Relaxed structures: Si4C

In Si4C, one C atom in 8 was replaced by B, N or As. All runs used one cell of 40 atoms, in which the atoms and the lattice relaxed.

Si4C (C2), relaxed in r2SCAN:
{"group": "C2", "cell": {"a": 11.003, "b": 5.002, "c": 7.832, "beta": 133.93}, "sites": [["C", "4c", 0.1957, 0.648, 0.0834], ["Si", "2a", 0, 0.826, 0], ["Si", "2b", 0, 0.6489, 0.5], ["Si", "4c", 0.0925, 0.1476, 0.2853], ["Si", "4c", 0.1359, 0.3962, 0.8461], ["Si", "4c", 0.2152, 0.9457, 0.6412]]}

Si4C (C2), relaxed in r2SCAN+rVV10:
{"group": "C2", "cell": {"a": 10.985, "b": 4.995, "c": 7.821, "beta": 133.91}, "sites": [["C", "4c", 0.1956, 0.6481, 0.0833], ["Si", "2a", 0, 0.8255, 0], ["Si", "2b", 0, 0.6486, 0.5], ["Si", "4c", 0.0925, 0.1476, 0.2852], ["Si", "4c", 0.1361, 0.3962, 0.8462], ["Si", "4c", 0.2152, 0.946, 0.6412]]}

Si4C (C2), relaxed in HSE06:
{"group": "C2", "cell": {"a": 10.968, "b": 4.993, "c": 7.809, "beta": 133.86}, "sites": [["C", "4c", 0.1955, 0.6481, 0.0831], ["Si", "2a", 0, 0.8243, 0], ["Si", "2b", 0, 0.6486, 0.5], ["Si", "4c", 0.0923, 0.1476, 0.2847], ["Si", "4c", 0.1366, 0.3961, 0.8469], ["Si", "4c", 0.2153, 0.9468, 0.6415]]}

B substituting for C in Si4C (C2), 1 in 8, relaxed in r2SCAN:
40
Lattice="-5.6321 5.0251 -5.4912 -5.6333 -5.0277 -5.4924 -5.6773 5.0263 5.5367" pbc="T T T"
Si -10.394 2.003 -8.633
Si -8.461 -1.797 -8.23
C -10.79 0.746 -7.167
Si -9.227 -0.253 -6.655
Si -7.23 0.75 -6.029
Si -12.924 3.226 -6.02
Si -11.284 1.642 -5.465
Si -5.649 4.176 -5.485
Si -9.655 3.242 -4.924
Si -7.675 -2.779 -4.328
Si -7.66 2.233 -4.307
Si -13.363 4.717 -4.3
C -6.118 -1.776 -3.791
C -11.768 0.741 -3.765
C -6.113 3.257 -3.789
B -11.763 5.776 -3.763
Si -4.771 1.985 -3.168
Si -10.425 -0.518 -3.132
Si -10.401 4.454 -3.09
Si -2.823 -1.745 -2.716
Si -8.474 0.739 -2.717
Si -8.464 5.752 -2.748
Si -6.527 -0.528 -2.322
Si -12.167 1.984 -2.292
Si -6.507 4.527 -2.326
Si -12.17 7.079 -2.264
C -5.191 0.745 -1.724
C -10.809 3.209 -1.628
C -10.818 8.321 -1.628
Si -9.285 7.257 -1.16
Si -3.657 -0.254 -1.147
Si -9.259 2.216 -1.098
Si -1.643 0.737 -0.548
Si -7.263 3.274 -0.533
Si -5.648 1.657 -0.039
Si -11.304 4.143 0.043
Si -4.042 3.265 0.541
Si -9.713 0.723 0.609
Si -9.689 5.764 0.567
Si -7.687 4.755 1.203

B substituting for C in Si4C (C2), 1 in 8, relaxed in PBEsol:
40
Lattice="-5.6162 5.0155 -5.4637 -5.6179 -5.0195 -5.4655 -5.6671 5.0175 5.5157" pbc="T T T"
Si -10.374 1.999 -8.582
Si -8.437 -1.803 -8.184
C -10.766 0.747 -7.132
Si -9.201 -0.239 -6.623
Si -7.197 0.749 -5.993
Si -12.884 3.217 -5.981
Si -5.635 4.153 -5.457
Si -11.254 1.62 -5.435
Si -9.639 3.234 -4.902
Si -7.654 -2.761 -4.306
Si -7.637 2.24 -4.281
Si -13.326 4.716 -4.268
C -6.097 -1.772 -3.768
C -6.091 3.255 -3.765
C -11.734 0.741 -3.741
B -11.728 5.769 -3.738
Si -10.408 -0.52 -3.109
Si -4.767 1.98 -3.149
Si -10.386 4.44 -3.063
Si -2.815 -1.746 -2.697
Si -8.454 0.731 -2.701
Si -8.445 5.733 -2.737
Si -6.505 -0.53 -2.314
Si -12.128 1.976 -2.281
Si -6.48 4.521 -2.319
Si -12.13 7.068 -2.253
C -5.187 0.746 -1.719
C -10.787 3.201 -1.614
C -10.795 8.31 -1.616
Si -9.265 7.252 -1.157
Si -3.655 -0.24 -1.139
Si -9.236 2.219 -1.087
Si -1.635 0.735 -0.541
Si -7.237 3.271 -0.523
Si -5.637 1.636 -0.039
Si -11.277 4.117 0.05
Si -4.042 3.259 0.533
Si -9.699 0.72 0.611
Si -9.676 5.753 0.563
Si -7.669 4.758 1.206

B substituting for C in Si4C (C2), 1 in 8, relaxed in r2SCAN+rVV10:
40
Lattice="-5.626 5.019 -5.4821 -5.6271 -5.0213 -5.4831 -5.6704 5.02 5.5266" pbc="T T T"
Si -10.384 2.001 -8.618
Si -8.452 -1.796 -8.216
C -10.779 0.746 -7.156
Si -9.216 -0.25 -6.644
Si -7.221 0.749 -6.018
Si -12.908 3.221 -6.009
Si -11.271 1.638 -5.456
Si -5.643 4.17 -5.476
Si -9.645 3.238 -4.918
Si -7.667 -2.773 -4.321
Si -7.651 2.232 -4.299
Si -13.347 4.714 -4.292
C -6.11 -1.774 -3.784
C -11.754 0.741 -3.759
C -6.105 3.254 -3.782
B -11.749 5.769 -3.757
Si -4.767 1.983 -3.163
Si -10.413 -0.518 -3.127
Si -10.39 4.448 -3.084
Si -2.82 -1.744 -2.711
Si -8.464 0.737 -2.713
Si -8.454 5.743 -2.744
Si -6.519 -0.528 -2.318
Si -12.152 1.982 -2.29
Si -6.498 4.522 -2.323
Si -12.155 7.071 -2.261
C -5.186 0.744 -1.722
C -10.797 3.205 -1.626
C -10.806 8.311 -1.627
Si -9.274 7.25 -1.16
Si -3.654 -0.251 -1.146
Si -9.248 2.215 -1.097
Si -1.641 0.735 -0.547
Si -7.254 3.27 -0.532
Si -5.642 1.653 -0.04
Si -11.29 4.136 0.042
Si -4.038 3.261 0.539
Si -9.702 0.721 0.606
Si -9.679 5.756 0.564
Si -7.678 4.751 1.201

B substituting for C in Si4C (C2), 1 in 8, relaxed in HSE06:
40
Lattice="-5.6261 5.0199 -5.4667 -5.6266 -5.0258 -5.4716 -5.6657 5.0253 5.5102" pbc="T T T"
Si -10.386 2.002 -8.598
Si -8.452 -1.808 -8.197
C -10.777 0.74 -7.143
Si -9.214 -0.243 -6.639
Si -7.219 0.745 -6
Si -12.908 3.221 -5.986
Si -5.642 4.166 -5.462
Si -11.267 1.632 -5.448
Si -9.646 3.235 -4.907
Si -7.66 -2.77 -4.311
Si -7.646 2.241 -4.291
Si -13.338 4.731 -4.28
C -6.109 -1.776 -3.771
C -11.749 0.738 -3.754
C -6.104 3.254 -3.77
B -11.746 5.772 -3.732
Si -4.772 1.982 -3.155
Si -10.413 -0.519 -3.126
Si -10.387 4.448 -3.075
Si -2.822 -1.744 -2.7
Si -8.461 0.733 -2.711
Si -8.452 5.743 -2.736
Si -6.514 -0.528 -2.314
Si -12.142 1.981 -2.29
Si -6.493 4.526 -2.321
Si -12.148 7.086 -2.259
C -5.187 0.742 -1.718
C -10.793 3.2 -1.622
C -10.804 8.316 -1.625
Si -9.272 7.259 -1.16
Si -3.656 -0.246 -1.144
Si -9.245 2.22 -1.103
Si -1.64 0.735 -0.54
Si -7.251 3.271 -0.528
Si -5.643 1.651 -0.045
Si -11.287 4.132 0.037
Si -4.034 3.257 0.529
Si -9.699 0.718 0.598
Si -9.678 5.758 0.557
Si -7.673 4.761 1.196

N substituting for C in Si4C (C2), 1 in 8, relaxed in r2SCAN:
40
Lattice="-5.6191 4.98 -5.4619 -5.6171 -4.9765 -5.4606 -5.6799 4.9786 5.5208" pbc="T T T"
Si -10.382 1.968 -8.586
C -10.793 0.732 -7.121
Si -9.249 -0.282 -6.595
Si -7.241 0.713 -5.986
Si -12.856 3.238 -5.971
Si -5.616 -0.869 -5.455
Si -5.62 4.108 -5.462
Si -11.268 1.619 -5.429
Si -9.674 3.236 -4.898
Si -7.643 -2.759 -4.291
Si -7.661 2.237 -4.297
Si -13.292 4.739 -4.275
C -6.092 -1.755 -3.767
C -6.103 3.229 -3.771
C -11.745 0.738 -3.737
N -11.747 5.71 -3.719
Si -10.41 -0.516 -3.098
Si -4.759 1.985 -3.138
Si -10.397 4.472 -3.089
Si -8.459 0.737 -2.706
Si -14.094 3.248 -2.683
Si -8.459 5.732 -2.685
Si -6.5 -0.513 -2.314
Si -12.159 1.978 -2.279
Si -6.51 4.453 -2.301
Si -12.165 6.951 -2.237
C -5.16 0.735 -1.674
C -10.831 3.243 -1.643
C -10.816 8.194 -1.639
Si -3.606 -0.268 -1.144
Si -9.274 2.234 -1.122
Si -9.255 7.218 -1.091
Si -1.602 0.734 -0.543
Si -7.27 3.217 -0.504
Si -5.648 1.627 -0.001
Si -9.69 0.744 0.592
Si -4.042 3.202 0.585
Si -9.686 5.71 0.601
Si -7.679 4.713 1.199
Si -8.485 3.214 2.777

N substituting for C in Si4C (C2), 1 in 8, relaxed in PBEsol:
40
Lattice="-5.6071 4.9705 -5.4209 -5.6052 -4.9675 -5.4201 -5.6829 4.9696 5.4953" pbc="T T T"
Si -10.371 1.961 -8.514
C -10.781 0.73 -7.065
Si -9.236 -0.273 -6.544
Si -7.221 0.706 -5.935
Si -12.824 3.232 -5.913
Si -5.603 -0.886 -5.414
Si -11.251 1.595 -5.379
Si -5.609 4.081 -5.423
Si -9.669 3.229 -4.862
Si -7.627 -2.742 -4.251
Si -7.647 2.247 -4.263
Si -13.275 4.746 -4.234
C -6.074 -1.752 -3.733
C -11.724 0.737 -3.694
C -6.088 3.224 -3.738
N -11.725 5.704 -3.682
Si -10.406 -0.516 -3.058
Si -4.761 1.98 -3.104
Si -10.392 4.467 -3.053
Si -8.447 0.73 -2.681
Si -14.08 3.236 -2.651
Si -8.447 5.718 -2.649
Si -6.482 -0.51 -2.299
Si -12.139 1.974 -2.255
Si -6.494 4.441 -2.281
Si -12.145 6.932 -2.215
C -5.159 0.735 -1.655
C -10.829 3.242 -1.623
C -10.812 8.178 -1.617
Si -3.602 -0.255 -1.135
Si -9.269 2.246 -1.11
Si -9.248 7.221 -1.066
Si -1.591 0.732 -0.532
Si -7.256 3.207 -0.482
Si -5.644 1.603 0.017
Si -9.694 0.745 0.592
Si -4.047 3.194 0.586
Si -9.688 5.698 0.608
Si -7.672 4.718 1.204
Si -8.482 3.2 2.77

N substituting for C in Si4C (C2), 1 in 8, relaxed in r2SCAN+rVV10:
40
Lattice="-5.6132 4.9731 -5.452 -5.6113 -4.9696 -5.4507 -5.6744 4.9718 5.5112" pbc="T T T"
Si -10.372 1.964 -8.57
C -10.783 0.731 -7.109
Si -9.24 -0.281 -6.583
Si -7.233 0.711 -5.975
Si -12.841 3.233 -5.959
Si -5.614 4.1 -5.453
Si -5.61 -0.87 -5.445
Si -11.257 1.615 -5.419
Si -9.665 3.231 -4.89
Si -7.634 -2.753 -4.282
Si -7.653 2.236 -4.29
Si -13.279 4.735 -4.267
C -6.084 -1.753 -3.759
C -6.096 3.225 -3.764
C -11.732 0.737 -3.729
N -11.734 5.703 -3.713
Si -10.401 -0.516 -3.091
Si -4.756 1.982 -3.131
Si -10.387 4.466 -3.084
Si -8.45 0.735 -2.701
Si -14.08 3.242 -2.678
Si -8.45 5.723 -2.679
Si -6.493 -0.512 -2.311
Si -12.146 1.976 -2.275
Si -6.503 4.446 -2.297
Si -12.152 6.94 -2.235
C -5.156 0.734 -1.67
C -10.822 3.24 -1.641
C -10.807 8.183 -1.636
Si -3.602 -0.266 -1.143
Si -9.266 2.234 -1.121
Si -9.246 7.21 -1.088
Si -1.599 0.732 -0.541
Si -7.262 3.211 -0.501
Si -5.642 1.622 0.002
Si -9.681 0.743 0.59
Si -4.039 3.197 0.584
Si -9.677 5.701 0.6
Si -7.671 4.708 1.198
Si -8.477 3.208 2.772

N substituting for C in Si4C (C2), 1 in 8, relaxed in HSE06:
40
Lattice="-5.5938 4.9793 -5.4145 -5.591 -4.9756 -5.4139 -5.6866 4.9787 5.5067" pbc="T T T"
Si -10.345 1.966 -8.505
C -10.758 0.733 -7.052
Si -9.217 -0.275 -6.532
Si -7.205 0.712 -5.935
Si -12.808 3.239 -5.897
Si -5.59 -0.878 -5.409
Si -11.232 1.607 -5.365
Si -9.646 3.232 -4.847
Si -7.631 2.242 -4.256
Si -7.613 -2.754 -4.243
Si -13.255 4.741 -4.206
C -6.067 -1.753 -3.727
C -11.713 0.738 -3.68
C -6.079 3.229 -3.732
N -11.713 5.711 -3.672
Si -4.75 1.983 -3.098
Si -10.387 -0.515 -3.046
Si -10.377 4.471 -3.046
Si -8.436 0.739 -2.671
Si -14.064 3.245 -2.622
Si -8.439 5.734 -2.641
Si -6.477 -0.512 -2.285
Si -6.488 4.448 -2.269
Si -12.127 1.976 -2.233
Si -12.135 6.948 -2.199
C -5.151 0.736 -1.642
C -10.812 3.247 -1.606
C -10.795 8.192 -1.6
Si -3.599 -0.263 -1.127
Si -9.257 2.242 -1.096
Si -9.238 7.225 -1.052
Si -1.592 0.734 -0.532
Si -7.253 3.216 -0.473
Si -5.633 1.618 0.027
Si -11.28 9.075 0.09
Si -9.676 0.749 0.612
Si -4.037 3.207 0.595
Si -9.678 5.711 0.628
Si -7.671 4.719 1.217
Si -8.481 3.215 2.786

As substituting for C in Si4C (C2), 1 in 8, relaxed in r2SCAN:
40
Lattice="-5.6815 5.0505 -5.552 -5.6752 -5.0426 -5.5511 -5.7277 5.0496 5.5968" pbc="T T T"
Si -10.491 2.029 -8.699
Si -8.54 -1.839 -8.248
C -10.872 0.763 -7.235
Si -9.293 -0.223 -6.724
Si -13.012 3.204 -6.157
Si -7.272 0.729 -6.041
Si -11.373 1.643 -5.524
Si -5.723 4.223 -5.514
Si -9.719 3.225 -5.016
Si -7.73 -2.779 -4.404
Si -13.726 4.534 -4.432
Si -7.712 2.237 -4.341
C -6.161 -1.779 -3.84
C -11.859 0.753 -3.81
C -6.159 3.28 -3.83
As -11.881 5.809 -3.81
Si -10.512 -0.502 -3.159
Si -4.802 1.995 -3.245
Si -10.265 4.288 -3.046
Si -2.89 -1.689 -2.75
Si -8.507 5.815 -2.777
Si -8.543 0.746 -2.746
Si -6.59 -0.527 -2.374
Si -6.552 4.565 -2.36
Si -12.257 1.979 -2.312
Si -12.365 7.302 -2.041
C -5.231 0.75 -1.804
C -10.873 3.175 -1.604
C -10.897 8.415 -1.608
Si -3.7 -0.232 -1.152
Si -9.375 7.285 -1.183
Si -9.315 2.179 -1.084
Si -1.665 0.745 -0.56
Si -7.36 3.339 -0.567
Si -5.631 1.829 -0.286
Si -11.369 4.152 0.05
Si -9.865 0.767 0.639
Si -4.043 3.333 0.553
Si -9.76 5.795 0.556
Si -7.746 4.789 1.212

As substituting for C in Si4C (C2), 1 in 8, relaxed in PBEsol:
40
Lattice="-5.6661 5.0423 -5.5157 -5.6581 -5.0328 -5.515 -5.727 5.0417 5.5756" pbc="T T T"
Si -10.473 2.031 -8.629
Si -8.513 -1.849 -8.172
C -10.851 0.766 -7.184
Si -9.269 -0.203 -6.676
Si -12.976 3.196 -6.109
Si -7.238 0.722 -5.989
Si -11.349 1.622 -5.48
Si -5.709 4.203 -5.474
Si -9.703 3.217 -4.99
Si -7.706 -2.758 -4.378
Si -13.705 4.521 -4.384
Si -7.689 2.248 -4.307
C -6.14 -1.774 -3.811
C -11.83 0.756 -3.773
C -6.138 3.277 -3.798
As -11.853 5.8 -3.77
Si -4.796 1.992 -3.222
Si -10.502 -0.501 -3.123
Si -10.243 4.269 -3.012
Si -8.489 5.804 -2.761
Si -2.887 -1.682 -2.731
Si -8.528 0.74 -2.726
Si -6.572 -0.526 -2.363
Si -12.222 1.973 -2.287
Si -6.529 4.56 -2.35
Si -12.344 7.296 -2.008
C -5.231 0.749 -1.8
C -10.857 3.163 -1.577
C -10.881 8.411 -1.584
Si -9.365 7.286 -1.175
Si -3.704 -0.212 -1.14
Si -9.299 2.178 -1.063
Si -1.658 0.74 -0.554
Si -7.348 3.343 -0.553
Si -5.626 1.821 -0.285
Si -11.345 4.124 0.065
Si -4.045 3.331 0.552
Si -9.753 5.788 0.555
Si -9.86 0.768 0.656
Si -7.734 4.797 1.219

As substituting for C in Si4C (C2), 1 in 8, relaxed in r2SCAN+rVV10:
40
Lattice="-5.6771 5.0413 -5.5411 -5.6706 -5.0333 -5.5403 -5.7243 5.0405 5.587" pbc="T T T"
Si -10.484 2.026 -8.681
Si -8.532 -1.838 -8.229
C -10.866 0.762 -7.221
Si -9.286 -0.219 -6.711
Si -13.001 3.197 -6.143
Si -7.265 0.726 -6.028
Si -11.365 1.638 -5.512
Si -5.719 4.214 -5.502
Si -9.713 3.218 -5.008
Si -7.723 -2.771 -4.396
Si -13.716 4.526 -4.422
Si -7.706 2.236 -4.332
C -6.156 -1.775 -3.833
C -11.849 0.753 -3.801
C -6.153 3.274 -3.822
As -11.872 5.799 -3.801
Si -10.505 -0.501 -3.152
Si -4.798 1.992 -3.239
Si -10.258 4.279 -3.04
Si -8.501 5.804 -2.773
Si -2.889 -1.686 -2.746
Si -8.537 0.743 -2.741
Si -6.585 -0.526 -2.37
Si -6.547 4.557 -2.356
Si -12.247 1.976 -2.307
Si -12.357 7.289 -2.035
C -5.229 0.748 -1.802
C -10.866 3.169 -1.6
C -10.89 8.402 -1.604
Si -9.369 7.275 -1.181
Si -3.698 -0.229 -1.15
Si -9.309 2.176 -1.081
Si -1.663 0.743 -0.558
Si -7.355 3.333 -0.564
Si -5.628 1.824 -0.285
Si -11.36 4.142 0.05
Si -9.858 0.766 0.64
Si -4.042 3.327 0.551
Si -9.754 5.784 0.554
Si -7.74 4.784 1.211

As substituting for C in Si4C (C2), 1 in 8, relaxed in HSE06:
40
Lattice="-5.6514 5.0495 -5.5078 -5.6458 -5.042 -5.5066 -5.7338 5.0482 5.5893" pbc="T T T"
Si -10.446 2.029 -8.619
Si -8.493 -1.842 -8.174
C -10.828 0.764 -7.166
Si -9.254 -0.218 -6.661
Si -12.962 3.203 -6.086
Si -7.232 0.729 -5.983
Si -11.331 1.632 -5.461
Si -5.695 4.212 -5.468
Si -9.685 3.225 -4.967
Si -7.695 -2.774 -4.361
Si -13.684 4.531 -4.364
Si -7.68 2.242 -4.294
C -6.133 -1.778 -3.802
C -11.819 0.754 -3.754
C -6.131 3.28 -3.79
As -11.841 5.808 -3.751
Si -4.784 1.993 -3.214
Si -10.486 -0.505 -3.107
Si -10.234 4.28 -2.995
Si -2.878 -1.684 -2.729
Si -8.519 0.747 -2.707
Si -8.479 5.815 -2.742
Si -6.566 -0.528 -2.346
Si -12.218 1.974 -2.263
Si -6.524 4.563 -2.332
Si -12.332 7.301 -1.99
C -5.219 0.75 -1.783
C -10.847 3.171 -1.561
C -10.871 8.417 -1.565
Si -9.355 7.288 -1.152
Si -3.693 -0.225 -1.136
Si -9.294 2.178 -1.046
Si -1.657 0.744 -0.552
Si -7.341 3.343 -0.541
Si -5.619 1.822 -0.269
Si -11.342 4.139 0.086
Si -4.04 3.334 0.562
Si -9.744 5.796 0.58
Si -9.853 0.767 0.672
Si -7.731 4.794 1.233
